Relaxed structures: TaNbCo4

In TaNbCo4, the spins of the Co atoms were started parallel, alternating in sign from one plane of Co to the next, or absent. The atoms, the lattice and the sizes of the moments relaxed in each state.

TaNbCo4 (P-6m2), spins ferromagnetic, relaxed in PBE (VASP):
{"group": "P-6m2", "cell": {"a": 4.767, "c": 7.729}, "sites": [["Co", "2i", "2/3", "1/3", 0.2498], ["Co", "3j", 0.0044, 0.5022, 0], ["Co", "3k", 0.3297, 0.1648, 0.5], ["Nb", "2g", 0, 0, 0.1851], ["Ta", "2h", "1/3", "2/3", 0.3138]]}

TaNbCo4 (P-6m2), spins alternating (11-20) planes, relaxed in PBE (VASP):
{"group": "P-6m2", "cell": {"a": 4.752, "c": 7.752}, "sites": [["Co", "2g", 0, 0, 0.2498], ["Co", "3j", 0.336, 0.168, 0], ["Co", "3k", 0.1676, 0.3352, 0.5], ["Nb", "2h", "1/3", "2/3", 0.1838], ["Ta", "2i", "2/3", "1/3", 0.3156]]}

TaNbCo4 (P-6m2), no spin, relaxed in PBE (VASP):
{"group": "P-6m2", "cell": {"a": 4.752, "c": 7.752}, "sites": [["Co", "2i", "2/3", "1/3", 0.2498], ["Co", "3j", 0.0027, 0.5013, 0], ["Co", "3k", 0.3315, 0.1658, 0.5], ["Nb", "2g", 0, 0, 0.1838], ["Ta", "2h", "1/3", "2/3", 0.3156]]}
